Relaxed structures: K4CdAs2

Hydrostatic pressure was applied to K4CdAs2. The atoms and the lattice relaxed at each pressure.

K4CdAs2 (R-3m), relaxed in r2SCAN (VASP):
{"group": "R-3m", "cell": {"a": 5.786, "c": 27.849}, "sites": [["As", "6c", 0, 0, 0.0893], ["Cd", "3a", 0, 0, 0], ["K", "6c", 0, 0, 0.2079], ["K", "6c", 0, 0, 0.3915]]}

K4CdAs2 (R-3m), relaxed in LAK (VASP):
{"group": "R-3m", "cell": {"a": 5.792, "c": 28.17}, "sites": [["As", "6c", 0, 0, 0.0899], ["Cd", "3a", 0, 0, 0], ["K", "6c", 0, 0, 0.2074], ["K", "6c", 0, 0, 0.3944]]}

K4CdAs2 (R-3m), at 2 GPa, relaxed in r2SCAN (VASP):
{"group": "R-3m", "cell": {"a": 5.581, "c": 27.097}, "sites": [["As", "6c", 0, 0, 0.0907], ["Cd", "3a", 0, 0, 0], ["K", "6c", 0, 0, 0.2084], ["K", "6c", 0, 0, 0.3905]]}

K4CdAs2 (R-3m), at 2 GPa, relaxed in PBEsol (GPAW):
{"group": "R-3m", "cell": {"a": 5.524, "c": 26.819}, "sites": [["As", "6c", 0, 0, 0.0911], ["Cd", "3a", 0, 0, 0], ["K", "6c", 0, 0, 0.2086], ["K", "6c", 0, 0, 0.3903]]}

K4CdAs2 (R-3m), at 2 GPa, relaxed in LAK (VASP):
{"group": "R-3m", "cell": {"a": 5.591, "c": 27.436}, "sites": [["As", "6c", 0, 0, 0.0911], ["Cd", "3a", 0, 0, 0], ["K", "6c", 0, 0, 0.2078], ["K", "6c", 0, 0, 0.393]]}

K4CdAs2 (R-3m), at 4 GPa, relaxed in r2SCAN (VASP):
{"group": "R-3m", "cell": {"a": 5.44, "c": 26.564}, "sites": [["As", "6c", 0, 0, 0.0917], ["Cd", "3a", 0, 0, 0], ["K", "6c", 0, 0, 0.2087], ["K", "6c", 0, 0, 0.3896]]}

K4CdAs2 (R-3m), at 4 GPa, relaxed in PBEsol (GPAW):
{"group": "R-3m", "cell": {"a": 5.386, "c": 26.265}, "sites": [["As", "6c", 0, 0, 0.0922], ["Cd", "3a", 0, 0, 0], ["K", "6c", 0, 0, 0.2092], ["K", "6c", 0, 0, 0.3896]]}

K4CdAs2 (R-3m), at 4 GPa, relaxed in LAK (VASP):
{"group": "R-3m", "cell": {"a": 5.452, "c": 26.92}, "sites": [["As", "6c", 0, 0, 0.092], ["Cd", "3a", 0, 0, 0], ["K", "6c", 0, 0, 0.2081], ["K", "6c", 0, 0, 0.3917]]}

K4CdAs2 (R-3m), at 6 GPa, relaxed in r2SCAN (VASP):
{"group": "R-3m", "cell": {"a": 5.335, "c": 26.124}, "sites": [["As", "6c", 0, 0, 0.0925], ["Cd", "3a", 0, 0, 0], ["K", "6c", 0, 0, 0.2092], ["K", "6c", 0, 0, 0.3889]]}

K4CdAs2 (R-3m), at 6 GPa, relaxed in PBEsol (GPAW):
{"group": "R-3m", "cell": {"a": 5.283, "c": 25.808}, "sites": [["As", "6c", 0, 0, 0.0932], ["Cd", "3a", 0, 0, 0], ["K", "6c", 0, 0, 0.2098], ["K", "6c", 0, 0, 0.3891]]}

K4CdAs2 (R-3m), at 6 GPa, relaxed in LAK (VASP):
{"group": "R-3m", "cell": {"a": 5.346, "c": 26.499}, "sites": [["As", "6c", 0, 0, 0.0927], ["Cd", "3a", 0, 0, 0], ["K", "6c", 0, 0, 0.2084], ["K", "6c", 0, 0, 0.3907]]}
